Relaxed structures: PtCu3

Biaxial strain was applied to PtCu3 in the (111) plane. Positive strain is tensile. The atoms and the rest of the lattice relaxed, so that the only stress is the imposed one.

PtCu3 (Pm-3m), -0.75% biaxial strain in the (111) plane, relaxed in PBEsol (our DFT code):
{"group": "R-3m", "cell": {"a": 5.148, "c": 6.395}, "sites": [["Cu", "9e", 0, 0.5, 0], ["Pt", "3a", 0, 0, 0]]}

PtCu3 (Pm-3m), -0.75% biaxial strain in the (111) plane, relaxed in r2SCAN (our DFT code):
{"group": "R-3m", "cell": {"a": 5.172, "c": 6.426}, "sites": [["Cu", "9e", 0, 0.5, 0], ["Pt", "3a", 0, 0, 0]]}

PtCu3 (Pm-3m), +0.75% biaxial strain in the (111) plane, relaxed in PBEsol (our DFT code):
{"group": "R-3m", "cell": {"a": 5.225, "c": 6.31}, "sites": [["Cu", "9e", 0, 0.5, 0], ["Pt", "3a", 0, 0, 0]]}

PtCu3 (Pm-3m), +0.75% biaxial strain in the (111) plane, relaxed in r2SCAN (our DFT code):
{"group": "R-3m", "cell": {"a": 5.25, "c": 6.339}, "sites": [["Cu", "9e", 0, 0.5, 0], ["Pt", "3a", 0, 0, 0]]}

PtCu3 (Pm-3m), +1.5% biaxial strain in the (111) plane, relaxed in PBEsol (our DFT code):
{"group": "R-3m", "cell": {"a": 5.264, "c": 6.269}, "sites": [["Cu", "9e", 0, 0.5, 0], ["Pt", "3a", 0, 0, 0]]}

PtCu3 (Pm-3m), +1.5% biaxial strain in the (111) plane, relaxed in PBE (VASP):
{"group": "R-3m", "cell": {"a": 5.354, "c": 6.377}, "sites": [["Cu", "9e", 0, 0.5, 0], ["Pt", "3a", 0, 0, 0]]}

PtCu3 (Pm-3m), +1.5% biaxial strain in the (111) plane, relaxed in r2SCAN (our DFT code):
{"group": "R-3m", "cell": {"a": 5.289, "c": 6.298}, "sites": [["Cu", "9e", 0, 0.5, 0], ["Pt", "3a", 0, 0, 0]]}

PtCu3 (Pm-3m), +1.5% biaxial strain in the (111) plane, other dimensions held, relaxed in PBEsol (our DFT code):
{"group": "R-3m", "cell": {"a": 5.264, "c": 6.352}, "sites": [["Cu", "9e", 0, 0.5, 0], ["Pt", "3a", 0, 0, 0]]}

PtCu3 (Pm-3m), +1.5% biaxial strain in the (111) plane, other dimensions held, relaxed in r2SCAN (our DFT code):
{"group": "R-3m", "cell": {"a": 5.289, "c": 6.382}, "sites": [["Cu", "9e", 0, 0.5, 0], ["Pt", "3a", 0, 0, 0]]}
